Computed properties of Cu4SnPbTe6 (Cm)

Cu4SnPbTe6 was built from Cu2SnTe3 (Imm2) by replacing 50% of the Sn by Pb in an ordered pattern.

Method
Our DFT code relaxed the cell in r2SCAN, with our DFT code's soft PAW datasets, plane waves to 500 eV, Gaussian smearing of 0.1 eV. A copy was also relaxed with the hybrid HSE06 (our DFT code), PBEsol (our DFT code) and the machine-learned potential PET-OMat-S.

Computing times, on virtual CPUs of a shared AMD EPYC server
Method | k-points | One run
r2SCAN (our DFT code) | 4×5×5 | 2.4 min on 2 CPUs
PBEsol (our DFT code) | 4×5×5 | 2.6 min on 1 CPU
MS2 (VASP) | 4×5×5 | not given
HSE06 (our DFT code) | 4×5×5 | 1.9 min on 8 CPUs
PET-OMat-S | n/a | under 1 s on 1 CPU
One run is the wall time to compute the 12-atom cell from scratch, at fixed geometry with those k-points, plus any analysis of its bands, orbitals and charges, which differs between methods.

HSE06 tends to make a metal's bands too wide and its moments too large, so a GGA is often nearer to measurement. The density of states is a broadened average over interpolated bands, and can be 20% or more from the value at the Fermi level itself.

Structure
The crystal is monoclinic (Cm). Its primitive cell in POSCAR format:
Cu4SnPbTe6
1.0
4.3738 0 -6.1019
4.3785 0 6.1053
-2.1893 -6.5679 -3.0526
Cu Pb Sn Te
4 1 1 6
Direct
0.0011 0.67 0.3401
0.4999 0.1696 0.3444
0.4999 0.8252 0.6556
0.0011 0.3298 0.6599
0.0185 0.9853 0
0.5099 0.4905 0
0.113 0.4036 0
0.5994 0.8874 0
0.1423 0.6666 0.6222
0.6389 0.1835 0.6446
0.1423 0.0444 0.3778
0.6389 0.5389 0.3554

Properties
Property | r2SCAN | HSE06 | PBEsol | PET-OMat-S
Formation energy (eV/atom) | −0.159 | −0.217 | −0.067 | −0.130
Volume per atom (Å³) | 29.24 | 29.44 | 28.43 | 29.89
Bulk modulus (GPa) | n/a | 46 | 52 | 44
Density of states within 0.4 eV of E_F (states/eV per atom) | 0.35 | 0.14 | 0.38 | n/a
Shear modulus (GPa) | n/a | 21 | 17 | 14
Debye temperature from elasticity (K) | n/a | 197 | 176 | 161

It has no band gap in r2SCAN, and the states at the Fermi level are mainly Te p and Cu d. It has none in HSE06 either.

Stability
At 0 K, r2SCAN finds no imaginary vibration at the zone centre.